Relaxed structures: NiBiSe

Films of NiBiSe with (001) faces were cut to different thicknesses. Each has the bulk's composition, and bare surfaces. The in-plane lattice was held at the bulk's, and all atoms relaxed.

The (001) surface of NiBiSe (P213), 6.1 Å film, relaxed in r2SCAN:
12
Lattice="6.2192 0 0 0 6.2192 0 0 0 17.7698" pbc="T T F"
Se 2.493 0.972 6.3
Bi 5.623 5.923 6.562
Ni 4.384 1.88 7.4
Se 3.785 4.203 7.861
Ni 1.664 5.756 7.937
Bi 0.709 2.295 8.013
Bi 3.818 0.814 9.757
Ni 4.773 3.573 9.833
Se 0.675 5.126 9.909
Ni 1.274 1.229 10.37
Bi 2.513 3.405 11.208
Se 5.603 2.137 11.47

The (001) surface of NiBiSe (P213), 6.1 Å film, relaxed in PBEsol:
12
Lattice="6.1481 0 0 0 6.1481 0 0 0 17.7698" pbc="T T F"
Se 2.431 0.958 6.415
Bi 5.592 5.984 6.587
Ni 4.306 1.921 7.521
Se 3.742 4.195 7.827
Ni 1.656 5.518 7.933
Bi 0.718 2.514 8.052
Bi 3.792 0.56 9.717
Ni 4.73 3.705 9.837
Se 0.667 5.027 9.943
Ni 1.232 1.153 10.249
Bi 2.518 3.238 11.183
Se 5.505 2.116 11.355

The (001) surface of NiBiSe (P213), 6.1 Å film, relaxed in r2SCAN+rVV10:
12
Lattice="6.1885 0 0 0 6.1885 0 0 0 17.7698" pbc="T T F"
Se 2.477 0.968 6.307
Bi 5.6 5.903 6.563
Ni 4.361 1.88 7.416
Se 3.759 4.189 7.863
Ni 1.659 5.709 7.938
Bi 0.71 2.313 8.019
Bi 3.804 0.781 9.75
Ni 4.753 3.573 9.832
Se 0.664 5.093 9.907
Ni 1.266 1.214 10.354
Bi 2.506 3.38 11.206
Se 5.571 2.126 11.463

The (001) surface of NiBiSe (P213), 9.2 Å film, relaxed in r2SCAN:
18
Lattice="6.2192 0 0 0 6.2192 0 0 0 20.8437" pbc="T T F"
Bi 5.842 5.61 6.516
Se 2.63 0.678 6.648
Ni 4.689 1.591 7.423
Ni 1.849 4.87 7.677
Bi 0.895 2.387 7.988
Se 4.091 3.898 7.96
Bi 3.805 0.692 9.677
Se 0.759 5.478 9.706
Ni 4.805 4.543 10.31
Ni 1.414 1.433 10.533
Se 5.461 2.368 11.138
Bi 2.414 3.801 11.167
Se 2.128 0.788 12.883
Bi 5.324 5.496 12.856
Ni 4.371 1.761 13.167
Ni 1.531 4.701 13.421
Se 3.59 3.788 14.195
Bi 0.377 2.5 14.328

The (001) surface of NiBiSe (P213), 9.2 Å film, relaxed in PBEsol:
18
Lattice="6.1481 0 0 0 6.1481 0 0 0 20.8437" pbc="T T F"
Bi 5.844 5.567 6.566
Se 2.661 0.65 6.697
Ni 4.673 1.592 7.457
Ni 1.901 4.813 7.756
Bi 0.924 2.371 8.038
Se 4.088 3.841 7.996
Bi 3.744 0.667 9.679
Se 0.732 5.429 9.707
Ni 4.767 4.475 10.285
Ni 1.381 1.401 10.559
Se 5.416 2.355 11.136
Bi 2.405 3.741 11.165
Se 2.06 0.767 12.848
Bi 5.224 5.445 12.806
Ni 4.247 1.739 13.088
Ni 1.475 4.667 13.386
Se 3.487 3.724 14.146
Bi 0.304 2.493 14.277

The (001) surface of NiBiSe (P213), 9.2 Å film, relaxed in r2SCAN+rVV10:
18
Lattice="6.1885 0 0 0 6.1885 0 0 0 20.8437" pbc="T T F"
Bi 5.813 5.579 6.522
Se 2.615 0.675 6.652
Ni 4.665 1.585 7.431
Ni 1.842 4.844 7.687
Bi 0.889 2.377 8.001
Se 4.069 3.878 7.976
Bi 3.784 0.687 9.676
Se 0.752 5.453 9.708
Ni 4.782 4.52 10.31
Ni 1.406 1.426 10.534
Se 5.436 2.359 11.136
Bi 2.404 3.781 11.168
Bi 5.299 5.472 12.842
Se 2.12 0.783 12.868
Ni 4.346 1.75 13.156
Ni 1.523 4.68 13.413
Se 3.573 3.769 14.191
Bi 0.375 2.485 14.322

The (001) surface of NiBiSe (P213), 12.3 Å film, relaxed in r2SCAN:
24
Lattice="6.2192 0 0 0 6.2192 0 0 0 23.9177" pbc="T T F"
Bi 5.71 5.636 6.466
Se 2.49 0.734 6.584
Ni 4.574 1.631 7.374
Ni 1.733 4.91 7.604
Se 3.964 3.935 7.928
Bi 0.782 2.42 7.979
Bi 3.724 0.702 9.627
Se 0.674 5.476 9.68
Ni 4.681 4.554 10.299
Ni 1.327 1.461 10.502
Se 5.359 2.348 11.21
Bi 2.299 3.835 11.223
Se 2.249 0.761 12.707
Bi 5.408 5.493 12.695
Ni 4.437 1.649 13.416
Ni 1.571 4.775 13.619
Se 3.783 3.853 14.238
Bi 0.614 2.408 14.29
Bi 3.892 0.689 15.938
Se 0.854 5.394 15.99
Ni 4.843 4.419 16.313
Ni 1.464 1.479 16.544
Se 5.599 2.376 17.333
Bi 2.6 3.693 17.451

The (001) surface of NiBiSe (P213), 12.3 Å film, relaxed in PBEsol:
24
Lattice="6.1481 0 0 0 6.1481 0 0 0 23.9177" pbc="T T F"
Bi 5.684 5.602 6.531
Se 2.491 0.718 6.639
Ni 4.528 1.637 7.422
Ni 1.759 4.869 7.689
Bi 0.782 2.414 8.05
Se 3.932 3.883 7.978
Bi 3.637 0.671 9.639
Se 0.63 5.426 9.7
Ni 4.622 4.473 10.284
Ni 1.27 1.435 10.54
Se 5.287 2.332 11.228
Bi 2.266 3.782 11.251
Se 2.213 0.742 12.69
Bi 5.34 5.44 12.666
Ni 4.344 1.639 13.377
Ni 1.548 4.749 13.633
Se 3.704 3.796 14.217
Bi 0.563 2.403 14.279
Bi 3.856 0.66 15.868
Se 0.858 5.339 15.94
Ni 4.834 4.353 16.228
Ni 1.454 1.437 16.496
Se 5.565 2.356 17.279
Bi 2.61 3.621 17.387

The (001) surface of NiBiSe (P213), 12.3 Å film, relaxed in r2SCAN+rVV10:
24
Lattice="6.1885 0 0 0 6.1885 0 0 0 23.9177" pbc="T T F"
Bi 5.682 5.604 6.48
Se 2.477 0.729 6.598
Ni 4.553 1.623 7.391
Ni 1.728 4.883 7.623
Bi 0.777 2.41 8.001
Se 3.943 3.913 7.951
Bi 3.703 0.695 9.634
Se 0.667 5.45 9.688
Ni 4.658 4.527 10.303
Ni 1.318 1.453 10.51
Se 5.335 2.339 11.216
Bi 2.29 3.814 11.23
Se 2.241 0.755 12.702
Bi 5.384 5.469 12.687
Ni 4.413 1.642 13.408
Ni 1.563 4.756 13.614
Se 3.762 3.833 14.23
Bi 0.608 2.399 14.284
Bi 3.871 0.684 15.917
Se 0.848 5.37 15.966
Ni 4.823 4.4 16.295
Ni 1.458 1.471 16.527
Se 5.572 2.365 17.319
Bi 2.588 3.679 17.437
